Orthorhombic CuGe2Te3 from first principles

This crystal was derived from SnGe2Te3 (Cm; itself made from GeTe by substitution) by replacing Sn by Cu.

How was it computed?
We optimised the atoms and lattice with plane-wave PBEsol, keeping the symmetry. For comparison we relaxed it with the hybrid HSE06 and the machine-learned potential PET-OMat-S.

Computing times, on virtual CPUs of a shared AMD EPYC server
Method | k-points | One run
PBEsol | 7×7×11 | 2.3 min on 1 CPU
r2SCAN | 7×7×11 | 2.1 min on 1 CPU
HSE06 | 7×7×10 | 1.8 min on 12 CPUs
PET-OMat-S | n/a | under 1 s on 1 CPU
One run is the wall time to compute the 6-atom cell from scratch, at fixed geometry with those k-points, plus any analysis of its bands, orbitals and charges, which differs between methods.

PBEsol: This metal's shear constants change too much with the k-mesh or smearing to give. HSE06 tends to make a metal's bands too wide and its moments too large, so a GGA is often nearer to measurement. The density of states is a broadened average over interpolated bands, and can be 20% or more from the value at the Fermi level itself.

What does the calculation predict?
Formation energy (eV/atom): PBEsol gives −0.033, HSE06 gives −0.034, PET-OMat-S gives −0.037
Volume per atom (Å³): PBEsol gives 23.68, HSE06 gives 25.04, PET-OMat-S gives 25.70
Bulk modulus (GPa): PBEsol gives 42, PET-OMat-S gives 44
Density of states at E_F (states/eV per atom): PBEsol gives 0.38, HSE06 gives 0.26
Highest phonon at Γ (cm⁻¹): PBEsol gives 146, PET-OMat-S gives 155

It has no band gap in PBEsol. It has none in HSE06 either.

What is known of its stability?
At 0 K, PBEsol finds no imaginary vibration at the zone centre.

Where are the atoms?
data_CuGe2Te3
_symmetry_space_group_name_H-M 'Imm2'
_symmetry_Int_Tables_number 44
_cell_length_a 3.976
_cell_length_b 11.984
_cell_length_c 5.964
_cell_angle_alpha 90
_cell_angle_beta 90
_cell_angle_gamma 90
loop_
_atom_site_label
_atom_site_fract_x
_atom_site_fract_y
_atom_site_fract_z
Ge1 0 0.3283 0.9866
Cu1 0 0 0.0034
Te1 0 0.3481 0.4471
Te2 0 0 0.4403